Relaxed structures: MoNi3

One point defect at a time was put into MoNi3: Ni vacancy; Mo-on-Ni antisite; Mo vacancy. The perfect cell has 24 atoms. Its lattice was held, and the atoms relaxed.

A neutral Ni vacancy in MoNi3 (P63/mmc), 24-atom cell, relaxed in r2SCAN:
23
Lattice="5.0302 0 4.2286 -2.5151 4.3563 4.2286 -2.5151 -4.3563 4.2286" pbc="T T T"
Ni -1.242 -0.72 3.172
Ni 1.233 -0.741 3.179
Ni 0.002 1.446 3.166
Ni -1.267 -3.664 5.283
Mo -2.419 -1.456 5.28
Mo 2.419 -1.456 5.291
Ni -1.284 0.736 5.308
Ni 1.284 0.736 5.263
Ni 3.769 0.734 5.266
Ni -2.566 2.918 5.291
Mo 0 2.879 5.286
Mo -0.002 -2.875 7.343
Ni 2.515 -2.896 7.4
Ni -3.763 -0.734 7.394
Ni -1.233 -0.741 7.393
Ni 1.242 -0.72 7.399
Ni -0.002 1.446 7.405
Mo 2.515 1.465 7.4
Ni 1.248 3.622 7.406
Mo -2.513 1.481 7.458
Ni 0.051 -1.438 9.51
Ni -1.248 0.692 9.517
Ni 1.262 0.734 9.535

A neutral Ni vacancy in MoNi3 (P63/mmc), 24-atom cell, relaxed in PBEsol:
23
Lattice="5.0187 0 4.2068 -2.5093 4.3463 4.2068 -2.5093 -4.3463 4.2068" pbc="T T T"
Ni 0.001 1.445 3.149
Ni -1.241 -0.719 3.153
Ni 1.232 -0.739 3.161
Ni 1.279 0.734 5.236
Ni 3.756 0.732 5.236
Ni -1.264 -3.656 5.255
Mo -2.415 -1.454 5.253
Mo 2.415 -1.454 5.265
Ni -1.279 0.734 5.281
Ni -2.558 2.908 5.264
Mo 0 2.875 5.259
Mo -0.002 -2.865 7.3
Ni 2.509 -2.888 7.362
Ni -3.754 -0.733 7.355
Ni -1.232 -0.739 7.356
Ni 1.241 -0.719 7.364
Ni -0.001 1.445 7.368
Mo -2.507 1.481 7.424
Mo 2.509 1.46 7.362
Ni 1.244 3.614 7.369
Ni 0.049 -1.438 9.46
Ni -1.245 0.69 9.469
Ni 1.263 0.732 9.487

A neutral Mo-on-Ni antisite in MoNi3 (P63/mmc), 24-atom cell, relaxed in r2SCAN:
24
Lattice="5.0302 0 4.2286 -2.5151 4.3563 4.2286 -2.5151 -4.3563 4.2286" pbc="T T T"
Ni 1.28 -0.713 3.142
Ni -1.274 -0.686 3.156
Ni -0.001 1.443 3.17
Ni -1.306 -3.701 5.29
Mo -2.511 -1.464 5.291
Mo 2.511 -1.464 5.28
Mo 0 -1.391 5.286
Ni 3.778 0.717 5.29
Ni -1.29 0.788 5.287
Ni 1.29 0.788 5.284
Ni -2.536 2.914 5.305
Mo 0 2.89 5.286
Mo 0.015 -2.934 7.383
Ni 2.515 -2.921 7.4
Ni -3.794 -0.739 7.413
Ni -1.28 -0.713 7.429
Ni 1.274 -0.686 7.415
Mo -2.53 1.422 7.417
Ni 0.001 1.443 7.401
Mo 2.515 1.458 7.4
Ni 1.279 3.618 7.387
Ni 0.021 -1.442 9.495
Ni -1.209 0.655 9.51
Ni 1.252 0.717 9.51

A neutral Mo-on-Ni antisite in MoNi3 (P63/mmc), 24-atom cell, relaxed in PBEsol:
24
Lattice="5.0187 0 4.2068 -2.5093 4.3463 4.2068 -2.5093 -4.3463 4.2068" pbc="T T T"
Ni -1.27 -0.688 3.14
Ni 1.275 -0.715 3.126
Ni -0.001 1.44 3.154
Ni -1.299 -3.687 5.263
Mo -2.506 -1.459 5.264
Mo 2.506 -1.459 5.253
Mo 0 -1.387 5.259
Ni 3.768 0.718 5.263
Ni -1.287 0.784 5.26
Ni 1.287 0.784 5.257
Ni -2.528 2.906 5.275
Mo 0 2.884 5.259
Mo 0.014 -2.927 7.346
Ni 1.273 3.609 7.349
Ni 2.509 -2.913 7.362
Ni -3.782 -0.737 7.375
Ni -1.275 -0.715 7.391
Ni 1.27 -0.688 7.377
Mo -2.523 1.419 7.378
Ni 0.001 1.44 7.363
Mo 2.509 1.456 7.362
Ni 0.019 -1.441 9.449
Ni -1.211 0.659 9.461
Ni 1.251 0.718 9.461

A neutral Mo vacancy in MoNi3 (P63/mmc), 24-atom cell, relaxed in r2SCAN:
{"group": "R32", "cell": {"a": 8.713, "c": 12.686}, "sites": [["Mo", "6c", 0, 0, 0.1702], ["Mo", "9d", 0, 0.3341, 0], ["Ni", "9d", 0, 0.8332, 0], ["Ni", "9e", 0, 0.5031, 0.5], ["Ni", "18f", 0.0002, 0.4999, 0.166], ["Ni", "18f", 0.0009, 0.8319, 0.6648]]}

A neutral Mo vacancy in MoNi3 (P63/mmc), 24-atom cell, relaxed in PBEsol:
{"group": "R32", "cell": {"a": 8.693, "c": 12.62}, "sites": [["Mo", "6c", 0, 0, 0.1702], ["Mo", "9d", 0, 0.334, 0], ["Ni", "9d", 0, 0.8334, 0], ["Ni", "9e", 0, 0.5028, 0.5], ["Ni", "18f", 0.0004, 0.4999, 0.166], ["Ni", "18f", 0.0007, 0.832, 0.6647]]}
